Relaxed structures: Na6CrFeSi2C2O14

Shear strain was applied to Na6CrFeSi2C2O14 between [010] and [100]. The strain is the decrease of the right angle between them, in hundredths of a radian. Indices refer to the conventional cell of the ordered crystal (Pm). Only the atoms relaxed in the strained cells.

Na6CrFeSi2C2O14 (Pm), spin-polarized, not the ground state, relaxed in HSE06:
{"group": "Pm", "cell": {"a": 5.215, "b": 6.552, "c": 8.832, "beta": 91.65}, "sites": [["C", "1a", 0.2845, 0, 0.0637], ["C", "1b", 0.7167, 0.5, 0.9407], ["Cr", "1a", 0.2118, 0, 0.341], ["Fe", "1b", 0.7882, 0.5, 0.6474], ["Na", "1a", 0.7768, 0, 0.9099], ["Na", "1b", 0.2277, 0.5, 0.0873], ["Na", "2c", 0.2654, 0.2373, 0.7259], ["Na", "2c", 0.7409, 0.2632, 0.2745], ["O", "1a", 0.0593, 0, 0.1199], ["O", "1a", 0.3164, 0, 0.9226], ["O", "1a", 0.4069, 0, 0.5315], ["O", "1a", 0.4744, 0, 0.1605], ["O", "1a", 0.8763, 0, 0.4237], ["O", "1b", 0.1312, 0.5, 0.578], ["O", "1b", 0.5226, 0.5, 0.8478], ["O", "1b", 0.5909, 0.5, 0.4613], ["O", "1b", 0.6873, 0.5, 0.0831], ["O", "1b", 0.941, 0.5, 0.8849], ["O", "2c", 0.2127, 0.3017, 0.3155], ["O", "2c", 0.7772, 0.1985, 0.684], ["Si", "1a", 0.7139, 0, 0.5771], ["Si", "1b", 0.2818, 0.5, 0.4199]]}

Na6CrFeSi2C2O14 (Pm), +0.75% shear strain between [010] and [100], spin-polarized, not the ground state, relaxed in HSE06:
26
Lattice="0.0195 5.2152 0.0134 6.5523 0.0247 0.0001 -0.0008 -0.2343 -8.8288" pbc="T T T"
C 4.929 3.535 -8.295
O 1.641 1.442 -8.141
Na 1.645 3.845 -8.023
O 4.926 4.719 -7.803
O 4.932 2.547 -7.473
Na 0.093 1.21 -6.395
Na 3.201 1.231 -6.414
O 0.352 3.9 -6.026
O 2.952 3.901 -6.032
Fe 4.927 3.977 -5.706
O 4.912 0.567 -5.101
Si 1.654 3.595 -5.085
O 1.648 2.004 -4.687
O 4.921 2.992 -4.065
Si 4.917 1.39 -3.703
O 1.659 4.477 -3.729
Cr 1.643 1.031 -3.008
O 3.62 1.051 -2.781
O 6.218 1.055 -2.786
Na 3.375 3.809 -2.405
Na 6.477 3.827 -2.421
O 1.641 2.442 -1.412
O 1.642 0.287 -1.057
Na 4.925 1.186 -0.768
O 4.931 3.578 -0.724
C 1.642 1.476 -0.558

Na6CrFeSi2C2O14 (Pm), +0.75% shear strain between [010] and [100], spin-polarized, not the ground state, relaxed in PBEsol:
26
Lattice="0.0194 5.1834 -0.0001 6.5375 0.0245 0 -0.0008 -0.2101 -8.8622" pbc="T T T"
C 4.918 3.557 -8.339
O 1.637 1.426 -8.172
Na 1.641 3.832 -8.071
O 4.915 4.742 -7.823
O 4.92 2.54 -7.54
Na 3.211 1.229 -6.459
Na 0.076 1.211 -6.439
O 0.344 3.868 -6.076
O 2.952 3.872 -6.082
Fe 4.916 3.963 -5.718
O 4.902 0.589 -5.123
Si 1.65 3.571 -5.119
O 1.646 1.973 -4.714
O 4.909 3.016 -4.065
O 1.655 4.459 -3.756
Si 4.905 1.4 -3.709
Cr 1.639 1.036 -3.017
O 3.606 1.058 -2.775
O 6.21 1.064 -2.781
Na 3.356 3.805 -2.414
Na 6.473 3.82 -2.43
O 1.638 2.434 -1.418
O 1.638 0.26 -1.088
Na 4.915 1.196 -0.762
O 4.921 3.602 -0.751
C 1.638 1.451 -0.568

Na6CrFeSi2C2O14 (Pm), +0.75% shear strain between [010] and [100], spin-polarized, not the ground state, relaxed in r2SCAN:
26
Lattice="0.0194 5.155 -0.0115 6.5328 0.0244 -0.0001 -0.0008 -0.1893 -8.8547" pbc="T T T"
C 4.915 3.565 -8.341
O 1.635 1.413 -8.159
Na 1.64 3.824 -8.078
O 4.911 4.743 -7.817
O 4.917 2.545 -7.552
Na 0.074 1.209 -6.453
Na 3.21 1.228 -6.473
O 0.347 3.857 -6.075
O 2.946 3.86 -6.081
Fe 4.912 3.957 -5.725
O 4.898 0.616 -5.12
Si 1.649 3.551 -5.131
O 1.644 1.957 -4.741
O 4.906 3.023 -4.054
O 1.654 4.414 -3.761
Si 4.902 1.415 -3.709
Cr 1.639 1.033 -3.029
O 3.609 1.069 -2.782
O 6.2 1.075 -2.788
Na 3.351 3.79 -2.405
Na 6.471 3.806 -2.422
O 1.637 2.434 -1.389
O 1.638 0.256 -1.09
Na 4.911 1.19 -0.767
O 4.918 3.602 -0.757
C 1.637 1.438 -0.562

Na6CrFeSi2C2O14 (Pm), +1.5% shear strain between [010] and [100], spin-polarized, not the ground state, relaxed in HSE06:
26
Lattice="0.039 5.2152 0.0134 6.5523 0.0493 0.0001 -0.0016 -0.2343 -8.8288" pbc="T T T"
C 4.945 3.554 -8.295
O 1.644 1.449 -8.141
Na 1.653 3.852 -8.022
O 4.938 4.738 -7.803
O 4.95 2.565 -7.473
Na 0.101 1.206 -6.386
Na 3.21 1.248 -6.424
O 0.365 3.904 -6.023
O 2.965 3.908 -6.034
Fe 4.94 3.996 -5.706
O 4.909 0.586 -5.101
Si 1.669 3.6 -5.085
O 1.659 2.01 -4.687
O 4.929 3.01 -4.065
Si 4.919 1.408 -3.703
O 1.68 4.483 -3.729
Cr 1.648 1.037 -3.007
O 3.625 1.067 -2.778
O 6.223 1.076 -2.788
Na 3.386 3.819 -2.397
Na 6.488 3.853 -2.43
O 1.644 2.448 -1.412
O 1.647 0.293 -1.056
Na 4.936 1.204 -0.768
O 4.949 3.596 -0.724
C 1.646 1.482 -0.559

Na6CrFeSi2C2O14 (Pm), +1.5% shear strain between [010] and [100], spin-polarized, not the ground state, relaxed in PBEsol:
26
Lattice="0.0389 5.1834 -0.0001 6.5375 0.049 0 -0.0016 -0.2101 -8.8622" pbc="T T T"
C 4.933 3.576 -8.339
O 1.64 1.432 -8.173
Na 1.649 3.838 -8.071
O 4.926 4.761 -7.824
O 4.937 2.559 -7.54
Na 3.22 1.244 -6.469
Na 0.086 1.209 -6.429
O 0.357 3.871 -6.074
O 2.965 3.88 -6.084
Fe 4.929 3.982 -5.718
O 4.901 0.607 -5.123
Si 1.666 3.577 -5.119
O 1.657 1.979 -4.714
O 4.915 3.034 -4.065
O 1.674 4.465 -3.755
Si 4.907 1.418 -3.709
Cr 1.644 1.042 -3.016
O 3.611 1.073 -2.773
O 6.214 1.086 -2.783
Na 3.367 3.815 -2.405
Na 6.484 3.846 -2.439
O 1.642 2.44 -1.418
O 1.642 0.266 -1.088
Na 4.925 1.214 -0.762
O 4.939 3.62 -0.751
C 1.642 1.457 -0.568

Na6CrFeSi2C2O14 (Pm), +1.5% shear strain between [010] and [100], spin-polarized, not the ground state, relaxed in r2SCAN:
26
Lattice="0.0388 5.155 -0.0115 6.5328 0.0488 -0.0001 -0.0016 -0.1893 -8.8547" pbc="T T T"
C 4.93 3.583 -8.341
O 1.637 1.419 -8.159
Na 1.647 3.83 -8.078
O 4.922 4.761 -7.817
O 4.934 2.563 -7.552
Na 3.218 1.243 -6.483
Na 0.083 1.207 -6.443
O 0.36 3.861 -6.072
O 2.959 3.867 -6.083
Fe 4.924 3.975 -5.725
O 4.896 0.635 -5.12
Si 1.664 3.557 -5.131
O 1.655 1.964 -4.741
O 4.912 3.042 -4.055
O 1.675 4.42 -3.761
Si 4.904 1.433 -3.709
Cr 1.644 1.039 -3.029
O 3.614 1.085 -2.78
O 6.205 1.096 -2.79
Na 3.362 3.8 -2.396
Na 6.482 3.832 -2.43
O 1.64 2.44 -1.389
O 1.642 0.262 -1.09
Na 4.923 1.208 -0.767
O 4.936 3.62 -0.757
C 1.641 1.444 -0.562

Na6CrFeSi2C2O14 (Pm), +2.25% shear strain between [010] and [100], spin-polarized, not the ground state, relaxed in HSE06:
26
Lattice="0.0584 5.2152 0.0134 6.5523 0.074 0.0002 -0.0024 -0.2343 -8.8288" pbc="T T T"
C 4.959 3.572 -8.295
O 1.648 1.455 -8.142
Na 1.662 3.858 -8.022
O 4.949 4.757 -7.802
O 4.967 2.584 -7.473
Na 0.11 1.203 -6.377
Na 3.219 1.265 -6.434
O 0.378 3.909 -6.021
O 2.979 3.915 -6.037
Fe 4.952 4.015 -5.705
O 4.907 0.605 -5.101
Si 1.685 3.606 -5.085
O 1.669 2.016 -4.687
O 4.936 3.029 -4.065
Si 4.921 1.427 -3.703
O 1.7 4.488 -3.728
Cr 1.653 1.043 -3.007
O 3.629 1.083 -2.776
O 6.227 1.097 -2.791
Na 3.397 3.828 -2.389
Na 6.499 3.879 -2.438
O 1.647 2.454 -1.412
O 1.651 0.299 -1.056
Na 4.947 1.222 -0.768
O 4.965 3.615 -0.723
C 1.65 1.488 -0.559

Na6CrFeSi2C2O14 (Pm), +2.25% shear strain between [010] and [100], spin-polarized, not the ground state, relaxed in PBEsol:
26
Lattice="0.0583 5.1834 -0.0001 6.5375 0.0735 0 -0.0024 -0.2101 -8.8622" pbc="T T T"
C 4.947 3.594 -8.339
O 1.643 1.438 -8.173
Na 1.657 3.845 -8.071
O 4.937 4.779 -7.824
O 4.954 2.577 -7.54
Na 3.229 1.259 -6.478
Na 0.096 1.207 -6.419
O 0.371 3.875 -6.072
O 2.978 3.889 -6.086
Fe 4.941 4 -5.718
O 4.901 0.626 -5.123
Si 1.681 3.583 -5.119
O 1.669 1.984 -4.714
O 4.921 3.053 -4.065
O 1.693 4.47 -3.755
Si 4.91 1.437 -3.709
Cr 1.649 1.048 -3.017
O 3.616 1.088 -2.772
O 6.219 1.109 -2.785
Na 3.378 3.825 -2.397
Na 6.495 3.871 -2.447
O 1.646 2.446 -1.419
O 1.646 0.272 -1.088
Na 4.936 1.232 -0.763
O 4.956 3.638 -0.751
C 1.647 1.463 -0.568

Na6CrFeSi2C2O14 (Pm), +2.25% shear strain between [010] and [100], spin-polarized, not the ground state, relaxed in r2SCAN:
26
Lattice="0.0583 5.155 -0.0115 6.5328 0.0731 -0.0002 -0.0024 -0.1893 -8.8547" pbc="T T T"
C 4.945 3.601 -8.341
O 1.638 1.426 -8.158
Na 1.654 3.837 -8.079
O 4.933 4.779 -7.817
O 4.951 2.581 -7.552
Na 3.227 1.26 -6.492
Na 0.092 1.205 -6.433
O 0.374 3.866 -6.07
O 2.972 3.875 -6.086
Fe 4.937 3.994 -5.725
O 4.894 0.653 -5.12
Si 1.68 3.563 -5.131
O 1.666 1.97 -4.741
O 4.919 3.06 -4.055
O 1.695 4.426 -3.761
Si 4.907 1.452 -3.709
Cr 1.649 1.045 -3.029
O 3.619 1.101 -2.777
O 6.21 1.117 -2.793
Na 3.374 3.81 -2.388
Na 6.494 3.858 -2.439
O 1.643 2.447 -1.389
O 1.647 0.268 -1.09
Na 4.934 1.226 -0.767
O 4.954 3.638 -0.757
C 1.644 1.451 -0.562
